Relaxed structures: BaZn2

Films of BaZn2 with (110) faces were cut to different thicknesses. Each has the bulk's composition, and bare surfaces. The in-plane lattice was held at the bulk's, and all atoms relaxed.

BaZn2 (Imma), relaxed in PBEsol:
{"group": "Imma", "cell": {"a": 4.923, "b": 7.979, "c": 7.449}, "sites": [["Ba", "4e", 0, 0.25, 0.5653], ["Zn", "8h", 0, 0.0821, 0.1575]]}

The (110) surface of BaZn2 (Imma), 4.2 Å film, relaxed in PBEsol:
6
Lattice="5.9884 -0.0003 0 -1.3392 5.8368 0 0 0 16.5039" pbc="T T F"
Ba 4.392 4.549 6.739
Zn 3.123 1.019 7.059
Zn 1.41 2.7 7.98
Zn 5.244 1.54 8.524
Zn 3.53 3.221 9.445
Ba 0.922 5.527 9.764

The (110) surface of BaZn2 (Imma), 6.3 Å film, relaxed in PBEsol:
9
Lattice="5.9884 -0.0003 0 -1.3392 5.8368 0 0 0 18.5942" pbc="T T F"
Zn 3.325 1.322 6.853
Ba 4.246 4.442 6.892
Zn 1.382 2.662 7.886
Zn 5.231 1.582 8.752
Ba 0.927 5.597 9.297
Zn 3.378 3.058 9.842
Zn 3.953 5.385 10.708
Zn 3.551 1.142 11.741
Ba 0.398 2.737 11.702

The (110) surface of BaZn2 (Imma), 8.4 Å film, relaxed in PBEsol:
12
Lattice="5.9884 -0.0003 0 -1.3392 5.8368 0 0 0 20.6844" pbc="T T F"
Zn 3.155 1.283 6.843
Ba 4.263 4.401 7.014
Zn 1.31 2.65 7.959
Zn 5.121 1.492 8.643
Ba 1.054 5.655 9.406
Zn 3.337 3.005 9.947
Zn 3.981 5.475 10.737
Ba 0.276 2.826 11.278
Zn 3.537 1.151 12.042
Zn 0.02 5.831 12.726
Ba 3.055 4.079 13.671
Zn 5.503 1.36 13.841

The (110) surface of BaZn2 (Imma), 10.5 Å film, relaxed in PBEsol:
15
Lattice="5.9884 -0.0003 0 -1.3392 5.8368 0 0 0 22.7747" pbc="T T F"
Zn 3.205 1.284 6.831
Ba 4.254 4.409 7.022
Zn 1.35 2.661 7.955
Zn 5.145 1.564 8.647
Ba 1.049 5.687 9.419
Zn 3.384 3.027 9.959
Zn 4.038 5.545 10.658
Ba 0.319 2.777 11.387
Zn 3.524 1.185 12.117
Zn -0.124 5.821 12.815
Ba 2.991 4.14 13.356
Zn 5.384 1.373 14.128
Zn -0.025 3.756 14.82
Ba 2.369 1.141 15.753
Zn 4.206 5.256 15.943
